Relaxed structures: Ge2Si5

The amount of Ga in Ge2Si5 was varied, by putting it in place of one Ge atom (next to 1 Ge and 3 Si) in cells of 42 and 14 atoms. In each cell the atoms and the lattice relaxed.

Ge2Si5 (R-3m), relaxed in PBEsol (VASP):
{"group": "R-3m", "cell": {"a": 3.887, "c": 66.547}, "sites": [["Ge", "6c", 0, 0, 0.3751], ["Ge", "6c", 0, 0, 0.4816], ["Si", "6c", 0, 0, 0.054], ["Si", "6c", 0, 0, 0.0893], ["Si", "6c", 0, 0, 0.1972], ["Si", "6c", 0, 0, 0.2325], ["Si", "6c", 0, 0, 0.339]]}

Ge2Si5 (R-3m), relaxed in r2SCAN (VASP):
{"group": "R-3m", "cell": {"a": 3.893, "c": 66.67}, "sites": [["Ge", "6c", 0, 0, 0.3751], ["Ge", "6c", 0, 0, 0.4816], ["Si", "6c", 0, 0, 0.0541], ["Si", "6c", 0, 0, 0.0893], ["Si", "6c", 0, 0, 0.1973], ["Si", "6c", 0, 0, 0.2325], ["Si", "6c", 0, 0, 0.339]]}

Ga substituting for Ge (next to 1 Ge and 3 Si) in Ge2Si5 (R-3m), 8.33% Ga, relaxed in PBEsol (VASP):
42
Lattice="0.0001 -6.7346 0.0015 -5.8324 -3.3672 -0.0015 1.9355 -1.1175 -22.163" pbc="T T T"
Si -3.896 -8.974 -21.786
Si -1.953 -5.607 -21.791
Si -0.009 -2.241 -21.786
Ge -3.895 -8.975 -19.38
Ge -1.952 -5.608 -19.386
Ge -0.007 -2.241 -19.38
Si -1.951 -7.85 -18.573
Si -3.895 -4.486 -18.574
Si -0.01 -4.487 -18.573
Si -1.951 -7.849 -16.222
Si -3.893 -4.487 -16.223
Si -0.01 -4.487 -16.222
Si -3.901 -6.733 -15.464
Si -0.003 -6.733 -15.462
Si -1.952 -3.357 -15.464
Si -3.886 -6.726 -13.112
Si -0.016 -6.726 -13.11
Si -1.951 -3.374 -13.112
Ge -3.895 -8.975 -12.3
Ge -1.952 -5.608 -12.288
Ge -0.007 -2.241 -12.3
Ga -1.946 -5.611 -9.855
Ge -3.891 -8.978 -9.837
Ge -0.003 -2.243 -9.837
Si -1.948 -7.846 -9.058
Si -3.885 -4.491 -9.06
Si -0.011 -4.491 -9.058
Si -1.944 -7.868 -6.707
Si -3.897 -4.485 -6.709
Si 0.01 -4.484 -6.707
Si -3.883 -6.731 -5.943
Si -0.006 -6.731 -5.943
Si -1.945 -3.374 -5.943
Si -3.885 -6.732 -3.593
Si -0.003 -6.733 -3.592
Si -1.944 -3.371 -3.593
Ge -3.889 -8.979 -2.786
Ge -1.944 -5.612 -2.776
Ge -0.001 -2.245 -2.786
Si -3.888 -8.979 -0.38
Si -1.943 -5.613 -0.373
Si 0 -2.245 -0.38

Ga substituting for Ge (next to 1 Ge and 3 Si) in Ge2Si5 (R-3m), 8.33% Ga, relaxed in r2SCAN (VASP):
42
Lattice="-0.0001 -6.7458 0.0014 -5.842 -3.373 -0.0014 1.9396 -1.1198 -22.2118" pbc="T T T"
Si -3.901 -8.99 -21.836
Si -1.955 -5.617 -21.839
Si -0.007 -2.245 -21.836
Ge -3.901 -8.991 -19.423
Ge -1.954 -5.618 -19.428
Ge -0.006 -2.245 -19.423
Si -1.954 -7.864 -18.612
Si -3.9 -4.494 -18.613
Si -0.008 -4.494 -18.612
Si -1.954 -7.863 -16.259
Si -3.899 -4.495 -16.26
Si -0.009 -4.495 -16.259
Si -3.906 -6.744 -15.499
Si -0.003 -6.744 -15.497
Si -1.954 -3.364 -15.499
Si -3.892 -6.738 -13.145
Si -0.014 -6.737 -13.142
Si -1.953 -3.379 -13.145
Ge -3.901 -8.99 -12.328
Ge -1.955 -5.617 -12.319
Ge -0.007 -2.245 -12.328
Ge -3.898 -8.993 -9.86
Ga -1.95 -5.62 -9.882
Ge -0.003 -2.247 -9.86
Si -1.952 -7.858 -9.073
Si -3.892 -4.499 -9.075
Si -0.012 -4.499 -9.073
Si -1.947 -7.88 -6.721
Si -3.902 -4.493 -6.722
Si 0.008 -4.492 -6.721
Si -3.89 -6.743 -5.954
Si -0.005 -6.743 -5.954
Si -1.948 -3.378 -5.954
Si -3.892 -6.744 -3.602
Si -0.002 -6.745 -3.601
Si -1.947 -3.376 -3.602
Ge -3.895 -8.994 -2.79
Ge -1.947 -5.622 -2.783
Ge -0.001 -2.248 -2.79
Si -3.894 -8.994 -0.378
Si -1.946 -5.622 -0.373
Si 0 -2.249 -0.378

Ga substituting for Ge (next to 1 Ge and 3 Si) in Ge2Si5 (R-3m), 25% Ga, relaxed in PBEsol (VASP):
14
Lattice="-3.8761 0 0 1.938 -3.3568 0 1.938 1.1189 22.3484" pbc="T T T"
Si -1.938 -1.119 0.384
Ge -1.938 -1.119 2.787
Si 0 0 3.61
Si 0 0 5.959
Si 0 -2.238 6.729
Si 0 -2.238 9.079
Ge -1.938 -1.119 9.923
Ga 1.938 -1.119 12.368
Si 0 0 13.288
Si 0 0 15.622
Si 0 -2.238 16.4
Si 0 -2.238 18.75
Ge 1.938 -1.119 19.568
Si 1.938 -1.119 21.971

Ga substituting for Ge (next to 1 Ge and 3 Si) in Ge2Si5 (R-3m), 25% Ga, relaxed in r2SCAN (VASP):
14
Lattice="-3.8832 0 0 1.9416 -3.363 0 1.9416 1.121 22.3982" pbc="T T T"
Si -1.942 -1.121 0.384
Ge -1.942 -1.121 2.795
Si 0 0 3.62
Si 0 0 5.971
Si 0 -2.242 6.742
Si 0 -2.242 9.093
Ge -1.942 -1.121 9.942
Ga 1.942 -1.121 12.391
Si 0 0 13.325
Si 0 0 15.66
Si 0 -2.242 16.439
Si 0 -2.242 18.791
Ge 1.942 -1.121 19.612
Si 1.942 -1.121 22.023
